Crystal record: Cu3InSn3Bi (Pmm2)

Cu3InSn3Bi was derived from Au3InSn3Bi (Pmm2; itself made from Au3In by substitution) by replacing Au by Cu.

Method
PBEsol: plane-wave DFT (VASP), gave the structure

Computing times, on virtual CPUs of a shared Intel Xeon server
Method | k-points | One run
PBEsol (VASP) | 6×5×9 | 6.6 min on 1 CPU
One run is the wall time to compute the 8-atom cell from scratch, at fixed geometry with those k-points, plus any analysis of its bands, orbitals and charges, which differs between methods.

An atom moved by 2.0 Å as the cell relaxed, so its bonds may not be those that it was built with. The cell's proportions changed by 50% as it relaxed. The density of states is a broadened average over interpolated bands, and can be 20% or more from the value at the Fermi level itself.

Structure
The crystal is orthorhombic (Pmm2). Its primitive cell in POSCAR format:
Cu3InSn3Bi
1.0
4.4547 0 0
0 8.2379 0
0 0 4.7903
In Sn Cu Bi
1 3 3 1
Direct
0.5 0.5 0.4416
0.5 0 0.9982
0 0.7126 0.1944
0 0.2874 0.1944
0 0.5 0.7478
0.5 0.6529 0.9294
0.5 0.3471 0.9294
0 0 0.5646

Properties
Property | PBEsol
Formation energy (eV/atom) | 0.122
Volume per atom (Å³) | 21.97
Density of states at E_F (states/eV per atom) | 0.36

It has no band gap in PBEsol. The machine-learned potential PET-MAD-S 1.6 has no result, as it relaxes the parent to another structure.

Stability
In PBEsol it is unstable against its elements.